Magnetic moments of CaPrCr2O6 (Pmn21)

The starting structure is Materials Project mp-1044723.

VASP relaxed the atoms and the lattice in PBE+U, with PBE PAW potentials (O, Ca_pv, Cr_pv, Pr_3), a 520 eV cutoff, Gaussian smearing of 0.05 eV, U = 3.7 eV on Cr d and 3×4×4 k-points along the computed cell's own vectors. r2SCAN was run once at that geometry, with no U, from the same starting spins. Its potential for Cr has the 3p shell in the core. The spins are collinear and spin–orbit coupling is left out, so no moment has an orbital part. An atom's moment is the part within a sphere round it, so the atoms' moments needn't add up to the cell's. In a test, such moments on V to Ni lay typically 0.2 to 0.4 μB from measured ordered moments. In a test, a search of spin orders like the one below ended with antiparallel spins for three in four known antiferromagnets, and with parallel ones for seven in eight ferromagnets.

Computing times, on virtual CPUs of a shared server
Method | k-points | Work | Runs | Total CPU time
PBE+U (VASP) | 3×4×4 | 1 cell of 20 atoms, relaxed | 5 | 4.8 h
r2SCAN (VASP) | 3×4×4 | 1 cell of 20 atoms, fixed geometry | 1 | 36 min
A total includes any relaxation, mostly from another method's geometry, and further runs for band edges, spin states, other properties or references, whose cells and meshes can differ.

A machine-learned potential finds that the relaxed structure, once disturbed, distorts and gains about 6 meV per atom or more. The 4f electrons of Pr are frozen in the core, as in Pr³⁺, so no computed moment includes theirs. By Hund's rules the free ion has 3.2 μB, from spin and orbit together, and a crystal's field can lower that. In a metal, r2SCAN tends to overstate moments. The PBE+U formation energy is against the pure elements, each relaxed by the same method but with no U on Cr. It includes the fitted corrections of Wang et al. (2021) that the Materials Project uses: −0.687 eV for each O and −1.999 eV for each Cr. In a test on known compounds, such values lay typically 0.05 eV per atom from measured enthalpies, and over 0.18 in one case of ten. It doesn't show whether the crystal is stable against other compounds.

The crystal is orthorhombic, Pmn21 (No. 31), with a = 7.703 Å, b = 5.528 Å, c = 5.423 Å. These and the sites are of the conventional cell, and the computed one has 20 atoms.

Element | Site | Position | Spin moment in PBE+U, without the 4f electrons of Pr (μB) | Spin moment in r2SCAN, without the 4f electrons of Pr (μB)
O | 2a | 0, 0.7727, 0.5770 | −0.05 | −0.01
O | 4b | 0.2908, 0.0400, 0.7101 | −0.05 | −0.01
O | 4b | 0.2070, 0.4580, 0.2922 | −0.05 | −0.01
O | 2a | 0, 0.2699, 0.9177 | −0.06 | −0.02
Ca | 2a | 0, 0.2026, 0.4901 | 0.00 | 0.01
Cr | 4b | 0.2494, 0.2482, 0.0004 | 2.60 | 2.47
Pr | 2a | 0, 0.7052, 0.0099 | 0.01 | 0.01

Net spin moment of the 20-atom cell, without the 4f electrons of Pr: PBE+U gives 10.00 μB, r2SCAN gives 10.00 μB
Formation energy: PBE+U gives −2.863 eV/atom
Volume: PBE+U gives 11.55 Å³ per atom

In PBE+U the state given has parallel spins, and no gap or one of under 0.1 eV. Its spins started with sizes of 4 μB on Cr. The crystal was first relaxed from a start with parallel spins, and two other patterns of signs were then tried at that geometry. The first state is the one given. The nearest other had antiparallel spins that cancel, and lay 6 meV per atom of Cr above it. So small a difference leaves the true order open. The relaxation kept the symmetry of the atoms and their starting spins. Any distortions of under 0.02 Å were then averaged out.